Relaxed structures: ZrRuN2

Films of ZrRuN2 with (11-20) faces were cut to different thicknesses. Each has the bulk's composition, and bare surfaces. The in-plane lattice was held at the bulk's, and all atoms relaxed.

The (11-20) surface of ZrRuN2 (R-3m), 10.0 Å film, relaxed in PBE (GPAW):
24
Lattice="4.8705 -0.0001 0 -2.2509 5.2749 0 0 0 21.2993" pbc="T T F"
N 0.717 1.359 6.533
N 1.902 3.916 6.533
Ru 2.435 0 6.588
Zr -1.125 2.637 6.648
Zr 0 0 8.014
N 2.971 1.285 8.147
Ru 1.31 2.637 8.1
N -0.352 3.99 8.147
Ru 2.435 0 9.838
N 0.725 1.348 9.834
N 1.895 3.927 9.834
Zr -1.125 2.637 9.91
Zr 0 0 11.389
N 3.02 1.289 11.465
Ru 1.31 2.637 11.461
N -0.401 3.986 11.465
Ru 2.435 0 13.199
N 0.774 1.352 13.152
N 1.846 3.923 13.152
Zr -1.125 2.637 13.285
Zr 0 0 14.651
Ru 1.31 2.637 14.712
N 3.028 1.278 14.766
N -0.408 3.996 14.766
